ScVCu4Ga2 (P4/mmm)

ScVCu4Ga2 was modelled from ScTiCu4In2 (P4/mmm) by rearranging the Ti and In atoms into a pattern of space group P4/mmm, then replacing In by Ga, then replacing Ti by V.

Structure relaxed by PBEsol in the program GPAW. Also run on that structure: rMS-RPBEl (VASP). Relaxed separately: the machine-learned potential MACE-MPA-0.

Computing times, on virtual CPUs of a shared Intel Xeon server
Method | k-points | One run
PBEsol (GPAW) | 9×9×7 | 1.8 min on 6 CPUs
rMS-RPBEl (VASP) | 9×9×7 | not given
MACE-MPA-0 | n/a | under 1 s on 1 CPU
PBEsol+DMFT (w2dynamics) | 10×10×6 | not given
One run is the wall time to compute the 8-atom cell from scratch, at fixed geometry with those k-points, plus any analysis of its bands, orbitals and charges, which differs between methods. DMFT's k-points and times are for primitive cells, which can have fewer atoms, and one run covers its bands and all the iterations of its loop.

The cell's proportions changed by 26% as it relaxed. A machine-learned potential finds that this structure, once disturbed, distorts and gains at least 14 meV per atom. Optical values are for the mean permittivity over polarisations, from direct transitions, broadened by 0.1 eV or more, and lack excitons, local fields and phonons. They have a k-mesh of their own (14×14×10), which can leave them a few per cent off. Free electrons have Gaussian fillings of 0.2 eV here, and an assumed damping of 0.1 eV. In tests on known metals, the reflectance of orange or red light was typically 5 points off, but up to 30 in coloured ones such as copper and gold. In tests on known crystals, the index and extinction at 193 nm were typically 0.1 off, and at times 0.6. rMS-RPBEl is a regularised meta-GGA “made simple”, meant for molecules on metals. The density of states is a broadened average over interpolated bands, and can be 20% or more from the value at the Fermi level itself. Bulk ScVCu4Ga2 was computed with parallel spins. At its relaxed geometry under PBEsol, one antiparallel start ends about 40 meV per magnetic atom lower, so the moment, gap and stability given are not the ground state's.

The crystal is tetragonal, P4/mmm (No. 123), with a = 4.056 Å, c = 6.732 Å. Its sites are Sc 1a (0, 0, 0); Ga 1d (1/2, 1/2, 1/2), 1b (0, 0, 1/2); Cu 4i (0, 1/2, 0.269); V 1c (1/2, 1/2, 0).

Property | Method and value
Formation energy (eV/atom) | PBEsol gives −0.070, MACE-MPA-0 gives −0.070
Spin moment per atom (μB) | PBEsol gives 0.28, rMS-RPBEl gives 0.31
Volume per atom (Å³) | PBEsol gives 13.84, MACE-MPA-0 gives 14.12
Reflectance at 589 nm (%) | PBEsol gives 59.9
Refractive index at 589 nm | PBEsol gives 3.09
Extinction coefficient at 193 nm | PBEsol gives 2.47
Bulk modulus (GPa) | MACE-MPA-0 gives 104
Density of states at E_F (states/eV per atom) | PBEsol gives 0.51, rMS-RPBEl gives 0.39

It has no band gap in PBEsol, and the states at the Fermi level are mainly V d and Cu d. Dynamical mean-field theory (PBEsol+DMFT in w2dynamics; U = 4.9 eV and J = 0.64 eV on V d) describes the paramagnet at 600 K. Such results depend on U and J. The paramagnet is a bad metal, in which d electrons of V scatter too strongly to form quasiparticles, so it has no mass enhancement. It has unscreened d moments of up to 2.6 μB.

At 0 K, MACE-MPA-0 finds it unstable, with imaginary vibration in a supercell of 64 atoms (down to 47i cm⁻¹).